Relaxed structures: CdHgSSe

In CdHgSSe, every Cd atom was replaced by Zn or Pb. Each began in the structure of CdHgSSe, and the atoms and the lattice relaxed within its symmetry.

PbHgSSe (R3m), unstable to distortion according to a learned potential, relaxed in PBEsol (VASP):
{"group": "R3m", "cell": {"a": 4.219, "c": 24.315}, "sites": [["Hg", "3a", 0, 0, 0.5032], ["Pb", "3a", 0, 0, 0.9944], ["S", "3a", 0, 0, 0.8639], ["Se", "3a", 0, 0, 0.3884]]}

ZnHgSSe (R3m), held on the lattice of CdHgSSe, relaxed in PBEsol (VASP):
{"group": "R3m", "cell": {"a": 4.237, "c": 20.72}, "sites": [["Hg", "3a", 0, 0, 0.4981], ["S", "3a", 0, 0, 0.1182], ["Se", "3a", 0, 0, 0.6303], ["Zn", "3a", 0, 0, 0.0034]]}
